Relaxed structures: Hf3ZrSe8

In Hf3ZrSe8, every Zr atom was replaced by Ti, Sn or Ta. Each began in the structure of Hf3ZrSe8, and the atoms and the lattice relaxed within its symmetry.

Hf3SnSe8 (R-3m), relaxed in rev-vdW-DF2 (VASP):
{"group": "R-3m", "cell": {"a": 7.561, "c": 18.867}, "sites": [["Hf", "9e", 0, 0.5, 0], ["Se", "6c", 0, 0, 0.2502], ["Se", "18h", 0.0083, 0.5042, 0.249], ["Sn", "3a", 0, 0, 0]]}

Hf3TaSe8 (R-3m), relaxed in rev-vdW-DF2 (VASP):
{"group": "R-3m", "cell": {"a": 7.323, "c": 19.07}, "sites": [["Hf", "9d", 0, 0.5, 0.5], ["Se", "6c", 0, 0, 0.2515], ["Se", "18h", 0.0069, 0.5035, 0.2508], ["Ta", "3b", 0, 0, 0.5]]}

Hf3TiSe8 (R-3m), held on the lattice of Hf3ZrSe8, relaxed in r2SCAN+D3(BJ) (VASP):
{"group": "R-3m", "cell": {"a": 7.515, "c": 19.014}, "sites": [["Hf", "9e", 0, 0.5, 0], ["Se", "6c", 0, 0, 0.2519], ["Se", "18h", 0.0086, 0.5043, 0.7462], ["Ti", "3a", 0, 0, 0]]}

Hf3TiSe8 (R-3m), held on the lattice of Hf3ZrSe8, relaxed in rev-vdW-DF2 (VASP):
{"group": "R-3m", "cell": {"a": 7.494, "c": 19.009}, "sites": [["Hf", "9d", 0, 0.5, 0.5], ["Se", "6c", 0, 0, 0.2496], ["Se", "18h", 0.009, 0.5045, 0.2476], ["Ti", "3b", 0, 0, 0.5]]}
